Relaxed structures: PbZrO3

In PbZrO3, one Zr atom in 6 was replaced by Sc, Y or Nb. All runs used one cell of 30 atoms, in which the atoms and the lattice relaxed.

Sc substituting for Zr in PbZrO3 (Imma), 1 in 6, relaxed in r2SCAN:
{"group": "C2/m", "cell": {"a": 10.062, "b": 17.518, "c": 5.866, "beta": 125.61}, "sites": [["O", "4i", 0.2487, 0, 0.1647], ["O", "8j", 0.0484, 0.2501, 0.3], ["O", "8j", 0.0487, 0.4162, 0.2983], ["O", "8j", 0.0499, 0.0837, 0.2983], ["O", "8j", 0.2498, 0.1632, 0.8315], ["Pb", "4i", 0.2417, 0.5, 0.2584], ["Pb", "8j", 0.245, 0.3401, 0.7246], ["Sc", "2d", 0, 0.5, 0.5], ["Zr", "2a", 0, 0, 0], ["Zr", "4g", 0, 0.3322, 0], ["Zr", "4h", 0, 0.1675, 0.5]]}

Sc substituting for Zr in PbZrO3 (Imma), 1 in 6, relaxed in PBEsol:
{"group": "C2/m", "cell": {"a": 10.015, "b": 17.421, "c": 5.84, "beta": 125.62}, "sites": [["O", "4i", 0.2488, 0, 0.1633], ["O", "8j", 0.0486, 0.4163, 0.2982], ["O", "8j", 0.0495, 0.25, 0.3006], ["O", "8j", 0.0501, 0.0836, 0.2991], ["O", "8j", 0.2497, 0.1635, 0.8336], ["Pb", "4i", 0.2421, 0.5, 0.2582], ["Pb", "8j", 0.2453, 0.3396, 0.7257], ["Sc", "2d", 0, 0.5, 0.5], ["Zr", "2a", 0, 0, 0], ["Zr", "4g", 0, 0.3325, 0], ["Zr", "4h", 0, 0.1674, 0.5]]}

Sc substituting for Zr in PbZrO3 (Imma), 1 in 6, relaxed in r2SCAN+rVV10:
{"group": "C2/m", "cell": {"a": 10.032, "b": 17.451, "c": 5.853, "beta": 125.64}, "sites": [["O", "4i", 0.2488, 0, 0.164], ["O", "8j", 0.0489, 0.4163, 0.2985], ["O", "8j", 0.0492, 0.2501, 0.3006], ["O", "8j", 0.0503, 0.0837, 0.299], ["O", "8j", 0.2498, 0.1634, 0.8328], ["Pb", "4i", 0.2418, 0.5, 0.2579], ["Pb", "8j", 0.2451, 0.3398, 0.7255], ["Sc", "2d", 0, 0.5, 0.5], ["Zr", "2a", 0, 0, 0], ["Zr", "4g", 0, 0.3323, 0], ["Zr", "4h", 0, 0.1674, 0.5]]}

Sc substituting for Zr in PbZrO3 (Imma), 1 in 6, relaxed in HSE06:
{"group": "C2/m", "cell": {"a": 10.039, "b": 17.477, "c": 5.85, "beta": 125.61}, "sites": [["O", "4i", 0.2483, 0, 0.1649], ["O", "8j", 0.0475, 0.2502, 0.2992], ["O", "8j", 0.0485, 0.4163, 0.2976], ["O", "8j", 0.0495, 0.0836, 0.2979], ["O", "8j", 0.2498, 0.1633, 0.8295], ["Pb", "4i", 0.2415, 0.5, 0.2586], ["Pb", "8j", 0.245, 0.3402, 0.7236], ["Sc", "2d", 0, 0.5, 0.5], ["Zr", "2a", 0, 0, 0], ["Zr", "4g", 0, 0.3321, 0], ["Zr", "4h", 0, 0.1675, 0.5]]}

Y substituting for Zr in PbZrO3 (Imma), 1 in 6, relaxed in r2SCAN:
{"group": "C2/m", "cell": {"a": 10.125, "b": 17.668, "c": 5.913, "beta": 125.57}, "sites": [["O", "4i", 0.239, 0, 0.3402], ["O", "8j", 0.0504, 0.2481, 0.8002], ["O", "8j", 0.0524, 0.0832, 0.8007], ["O", "8j", 0.0594, 0.4128, 0.8209], ["O", "8j", 0.249, 0.1699, 0.6651], ["Pb", "4i", 0.249, 0.5, 0.2284], ["Pb", "8j", 0.25, 0.3319, 0.7743], ["Y", "2d", 0, 0.5, 0.5], ["Zr", "2a", 0, 0, 0], ["Zr", "4g", 0, 0.3323, 0], ["Zr", "4h", 0, 0.1659, 0.5]]}

Y substituting for Zr in PbZrO3 (Imma), 1 in 6, relaxed in PBEsol:
{"group": "C2/m", "cell": {"a": 10.076, "b": 17.571, "c": 5.885, "beta": 125.56}, "sites": [["O", "4i", 0.2394, 0, 0.3411], ["O", "8j", 0.0508, 0.2482, 0.8005], ["O", "8j", 0.0521, 0.0833, 0.8008], ["O", "8j", 0.0598, 0.4128, 0.8207], ["O", "8j", 0.2491, 0.1699, 0.6631], ["Pb", "4i", 0.2491, 0.5, 0.2286], ["Pb", "8j", 0.2499, 0.1679, 0.227], ["Y", "2d", 0, 0.5, 0.5], ["Zr", "2a", 0, 0, 0], ["Zr", "4g", 0, 0.3322, 0], ["Zr", "4h", 0, 0.1659, 0.5]]}

Y substituting for Zr in PbZrO3 (Imma), 1 in 6, relaxed in r2SCAN+rVV10:
{"group": "C2/m", "cell": {"a": 10.095, "b": 17.598, "c": 5.9, "beta": 125.61}, "sites": [["O", "4i", 0.2392, 0, 0.3417], ["O", "8j", 0.0505, 0.2482, 0.8002], ["O", "8j", 0.0529, 0.0831, 0.8014], ["O", "8j", 0.06, 0.413, 0.8216], ["O", "8j", 0.2491, 0.17, 0.6641], ["Pb", "4i", 0.2487, 0.5, 0.2281], ["Pb", "8j", 0.2499, 0.3319, 0.7726], ["Y", "2d", 0, 0.5, 0.5], ["Zr", "2a", 0, 0, 0], ["Zr", "4g", 0, 0.3322, 0], ["Zr", "4h", 0, 0.1658, 0.5]]}

Y substituting for Zr in PbZrO3 (Imma), 1 in 6, relaxed in HSE06:
{"group": "C2/m", "cell": {"a": 10.101, "b": 17.625, "c": 5.897, "beta": 125.6}, "sites": [["O", "4i", 0.2386, 0, 0.3423], ["O", "8j", 0.0487, 0.2482, 0.7985], ["O", "8j", 0.0528, 0.0828, 0.8002], ["O", "8j", 0.0596, 0.4133, 0.8225], ["O", "8j", 0.2489, 0.1706, 0.6681], ["Pb", "4i", 0.249, 0.5, 0.2271], ["Pb", "8j", 0.2499, 0.3305, 0.7747], ["Y", "2d", 0, 0.5, 0.5], ["Zr", "2a", 0, 0, 0], ["Zr", "4g", 0, 0.3327, 0], ["Zr", "4h", 0, 0.1657, 0.5]]}

Nb substituting for Zr in PbZrO3 (Imma), 1 in 6, relaxed in r2SCAN:
{"group": "C2/m", "cell": {"a": 10.062, "b": 17.439, "c": 5.919, "beta": 125.93}, "sites": [["Nb", "2d", 0, 0.5, 0.5], ["O", "4i", 0.242, 0.5, 0.8074], ["O", "8j", 0.0411, 0.4197, 0.296], ["O", "8j", 0.0445, 0.2513, 0.2949], ["O", "8j", 0.0446, 0.0837, 0.2916], ["O", "8j", 0.2499, 0.3361, 0.1763], ["Pb", "4i", 0.2483, 0.5, 0.265], ["Pb", "8j", 0.2499, 0.1662, 0.2666], ["Zr", "2a", 0, 0, 0], ["Zr", "4g", 0, 0.3353, 0], ["Zr", "4h", 0, 0.1672, 0.5]]}

Nb substituting for Zr in PbZrO3 (Imma), 1 in 6, relaxed in PBEsol:
{"group": "C2/m", "cell": {"a": 10.011, "b": 17.376, "c": 5.879, "beta": 125.87}, "sites": [["Nb", "2d", 0, 0.5, 0.5], ["O", "4i", 0.2426, 0.5, 0.8096], ["O", "8j", 0.0402, 0.4195, 0.2965], ["O", "8j", 0.0446, 0.2511, 0.294], ["O", "8j", 0.0449, 0.0833, 0.2935], ["O", "8j", 0.2499, 0.3362, 0.1743], ["Pb", "4i", 0.25, 0.5, 0.2653], ["Pb", "8j", 0.2497, 0.1662, 0.2642], ["Zr", "2a", 0, 0, 0], ["Zr", "4g", 0, 0.3352, 0], ["Zr", "4h", 0, 0.1674, 0.5]]}

Nb substituting for Zr in PbZrO3 (Imma), 1 in 6, relaxed in r2SCAN+rVV10:
{"group": "C2/m", "cell": {"a": 10.034, "b": 17.356, "c": 5.912, "beta": 126.0}, "sites": [["Nb", "2d", 0, 0.5, 0.5], ["O", "4i", 0.2419, 0.5, 0.809], ["O", "8j", 0.042, 0.4197, 0.2968], ["O", "8j", 0.0449, 0.2513, 0.2953], ["O", "8j", 0.0453, 0.0838, 0.2918], ["O", "8j", 0.2499, 0.3363, 0.1749], ["Pb", "4i", 0.2486, 0.5, 0.2639], ["Pb", "8j", 0.2499, 0.1663, 0.2657], ["Zr", "2a", 0, 0, 0], ["Zr", "4g", 0, 0.3355, 0], ["Zr", "4h", 0, 0.1672, 0.5]]}

Nb substituting for Zr in PbZrO3 (Imma), 1 in 6, relaxed in HSE06:
{"group": "C2/m", "cell": {"a": 10.044, "b": 17.358, "c": 5.915, "beta": 125.98}, "sites": [["Nb", "2d", 0, 0.5, 0.5], ["O", "4i", 0.2414, 0.5, 0.8045], ["O", "8j", 0.0401, 0.4201, 0.2942], ["O", "8j", 0.043, 0.2516, 0.2942], ["O", "8j", 0.0433, 0.0843, 0.2881], ["O", "8j", 0.2498, 0.3367, 0.1796], ["Pb", "4i", 0.2455, 0.5, 0.2607], ["Pb", "8j", 0.25, 0.1656, 0.2676], ["Zr", "2a", 0, 0, 0], ["Zr", "4g", 0, 0.3351, 0], ["Zr", "4h", 0, 0.1669, 0.5]]}
